Crystal record: Pd3ZrSSe4 (P3m1)

Pd3ZrSSe4 was derived from Pt3TeSSe4 (P3m1; itself made from PtSe2 by substitution) by replacing Pt by Pd, then replacing Te by Zr.

Method
VASP relaxed the cell in r2SCAN+rVV10, with PBE PAW potentials (S, Se, Zr_sv, Pd), a 450 eV cutoff, Gaussian smearing of 0.1 eV. That geometry also served for the hybrid HSE06 (VASP). A copy was also relaxed with rev-vdW-DF2 (VASP).

Computing times, on virtual CPUs of a shared AMD EPYC server
Method | k-points | One run
r2SCAN+rVV10 (VASP) | 10×10×2 | 4.5 min on 2 CPUs
rev-vdW-DF2 (VASP) | 10×10×2 | 2.8 min on 1 CPU
r2SCAN (VASP) | 10×10×2 | 5.1 min on 1 CPU
MVS (VASP) | 10×10×2 | 3.3 min on 1 CPU
HSE06 (VASP) | 10×10×2 | 13 min on 16 CPUs
One run is the wall time to compute the 9-atom cell from scratch, at fixed geometry with those k-points, plus any analysis of its bands, orbitals and charges, which differs between methods. HSE06 (VASP) takes its exact exchange from every second k-point along each axis.

An atom moved by 1.1 Å as the cell relaxed, so its bonds may not be those that it was built with. The formation energy's elemental references include the S8 molecule. HSE06 tends to make a metal's bands too wide and its moments too large, so a GGA is often nearer to measurement. The density of states is a broadened average over interpolated bands, and can be 20% or more from the value at the Fermi level itself.

Structure
The crystal is trigonal (P3m1). Its primitive cell in POSCAR format:
Pd3ZrSSe4
1.0
1.8771 3.2512 0
-3.7542 0 0
0 0 14.3579
S Se Zr Pd
1 4 1 3
Direct
0.6667 0.3333 0.6835
0 0 0.2357
0.6667 0.3333 0.0766
0.6667 0.3333 0.4639
0 0 0.8926
0 0 0.5877
0.3333 0.6667 0.9867
0.3333 0.6667 0.3149
0.3333 0.6667 0.7584

Properties
Method | Formation energy (eV/atom) | Volume per atom (Å³) | Density of states at E_F (states/eV per atom)
r2SCAN+rVV10 | −0.576 | 19.47 | 0.58
HSE06 | n/a | n/a | 0.36
rev-vdW-DF2 | −0.514 | 19.36 | 0.63

It has no band gap in r2SCAN+rVV10, and the states at the Fermi level are mainly Pd d, Se p and Zr d. It has none in HSE06 either.